Crystal record: NaCu4CrF12 (Cmmm)

The starting structure is that of LiCu5F12 (Cmmm), with the Cu on one of its sites replaced by Cr, and Li replaced by Na.

VASP relaxed the atoms and the lattice in PBE+U, with PBE PAW potentials (F, Na_pv, Cr_pv, Cu), a 520 eV cutoff, Gaussian smearing of 0.05 eV, U = 3.7 eV on Cr d and 5×5×3 k-points along the computed cell's own vectors. r2SCAN was run once at that geometry, with no U, from the same starting spins. Its potential for Cr has the 3p shell in the core. The spins are collinear and spin–orbit coupling is left out, so no moment has an orbital part. An atom's moment is the part within a sphere round it, so the atoms' moments needn't add up to the cell's. In a test, such moments on V to Ni lay typically 0.2 to 0.4 μB from measured ordered moments. In a test, a search of spin orders like the one below ended with antiparallel spins for three in four known antiferromagnets, and with parallel ones for seven in eight ferromagnets.

Computing times, on virtual CPUs of a shared Intel Xeon server
Method | k-points | Work | Runs | Total CPU time
PBE+U (VASP) | 5×5×3 | 1 cell of 18 atoms, relaxed | 6 | 3.1 h
r2SCAN (VASP) | 5×5×3 | 1 cell of 18 atoms, fixed geometry | 1 | 2.7 h
A total includes any relaxation, mostly from another method's geometry, and further runs for band edges, spin states, other properties or references, whose cells and meshes can differ.

In a metal, r2SCAN tends to overstate moments. The PBE+U formation energy is against the pure elements, each relaxed by the same method but with no U on Cr. It includes the fitted corrections of Wang et al. (2021) that the Materials Project uses: −0.462 eV for each F and −1.999 eV for each Cr. In a test on known compounds, such values lay typically 0.05 eV per atom from measured enthalpies, and over 0.18 in one case of ten. It doesn't show whether the crystal is stable against other compounds.

The crystal is orthorhombic, Cmmm (No. 65), with a = 6.661 Å, b = 7.115 Å, c = 9.511 Å. These and the sites are of the conventional cell, and the computed one has 18 atoms.

Element | Site | Position | Spin moment in PBE+U (μB) | Spin moment in r2SCAN (μB)
F | 4h | 0.2002, 0, 1/2 | 0.04 | 0.06
F | 8o | 0.2057, 0, 0.1899 | 0.11 | 0.11
F | 8n | 0, 0.3164, 0.3478 | 0.04 | 0.04
F | 4i | 0, 0.3261, 0 | 0.14 | 0.10
Na | 2a | 0, 0, 0 | 0.00 | 0.00
Cr | 2c | 0, 1/2, 1/2 | 2.94 | 2.88
Cu | 4k | 0, 0, 0.3331 | 0.67 | 0.72
Cu | 4l | 0, 1/2, 0.1674 | 0.80 | 0.85

Net spin moment of the 18-atom cell: PBE+U gives 7.00 μB, r2SCAN gives 7.00 μB
Formation energy: PBE+U gives −2.198 eV/atom
Volume: PBE+U gives 12.52 Å³ per atom

In PBE+U the state given has parallel spins, and no gap or one of under 0.1 eV. Its spins started with sizes of 4 μB on Cr and 1 μB on Cu. The crystal was first relaxed from a start with parallel spins, and two other patterns of signs were then tried at that geometry. The first state is the one given. The nearest other had antiparallel spins that don't cancel, with a net moment of 3.58 μB for this cell, and lay 13 meV per atom of Cr or Cu above it. An order that wasn't tried may lie lower. The relaxation kept the symmetry of the atoms and their starting spins. Any distortions of under 0.02 Å were then averaged out.